Relaxed structures: TaNbN2

One point defect at a time was put into TaNbN2: N vacancy; Nb vacancy; Ta vacancy. The perfect cell has 36 atoms. Its lattice was held, and the atoms relaxed.

TaNbN2 (P-6m2), relaxed in LDA (VASP):
{"group": "P-6m2", "cell": {"a": 2.917, "c": 5.701}, "sites": [["N", "2h", "1/3", "2/3", 0.2511], ["Nb", "1a", 0, 0, 0], ["Ta", "1b", 0, 0, 0.5]]}

A neutral N vacancy in TaNbN2 (P-6m2), 36-atom cell, relaxed in LDA (VASP):
{"group": "R3m", "cell": {"a": 8.751, "c": 17.104}, "sites": [["N", "3a", 0, 0, 0.1394], ["N", "3a", 0, 0, 0.3049], ["N", "3a", 0, 0, 0.472], ["N", "3a", 0, 0, 0.8062], ["N", "3a", 0, 0, 0.9718], ["N", "18c", 0.0001, 0.3331, 0.1394], ["N", "18c", 0.0008, 0.334, 0.3052], ["Nb", "9b", 0.1104, 0.5552, 0.3896], ["Nb", "9b", 0.1105, 0.5552, 0.0555], ["Nb", "9b", 0.1109, 0.5554, 0.722], ["Ta", "9b", 0.1104, 0.5552, 0.8889], ["Ta", "9b", 0.1108, 0.5554, 0.5557], ["Ta", "9b", 0.1111, 0.2222, 0.555]]}

A neutral Nb vacancy in TaNbN2 (P-6m2), 36-atom cell, relaxed in LDA (VASP):
{"group": "R3m", "cell": {"a": 8.751, "c": 17.104}, "sites": [["N", "9b", 0.2151, 0.4302, 0.5859], ["N", "9b", 0.2155, 0.431, 0.4141], ["N", "9b", 0.2215, 0.1108, 0.0819], ["N", "9b", 0.2217, 0.4435, 0.0846], ["N", "9b", 0.2219, 0.4439, 0.2508], ["N", "9b", 0.2222, 0.4444, 0.9161], ["Nb", "3a", 0, 0, 0.1648], ["Nb", "3a", 0, 0, 0.5018], ["Nb", "18c", 0.005, 0.3356, 0.5], ["Ta", "3a", 0, 0, 0.3334], ["Ta", "3a", 0, 0, 0.6751], ["Ta", "3a", 0, 0, 0.9909], ["Ta", "18c", 0.0002, 0.3347, 0]]}

A neutral Ta vacancy in TaNbN2 (P-6m2), 36-atom cell, relaxed in LDA (VASP):
{"group": "R3m", "cell": {"a": 8.751, "c": 17.104}, "sites": [["N", "9b", 0.2144, 0.4288, 0.7517], ["N", "9b", 0.2148, 0.4297, 0.5817], ["N", "9b", 0.2217, 0.4434, 0.4166], ["N", "9b", 0.2217, 0.4434, 0.2522], ["N", "9b", 0.222, 0.4441, 0.0816], ["N", "9b", 0.2222, 0.4444, 0.9164], ["Nb", "3a", 0, 0, 0.1577], ["Nb", "3a", 0, 0, 0.5], ["Nb", "3a", 0, 0, 0.8416], ["Nb", "18c", 0.0001, 0.3347, 0.1667], ["Ta", "3a", 0, 0, 0.3314], ["Ta", "3a", 0, 0, 0.6685], ["Ta", "18c", 0.0048, 0.3348, 0.6667]]}
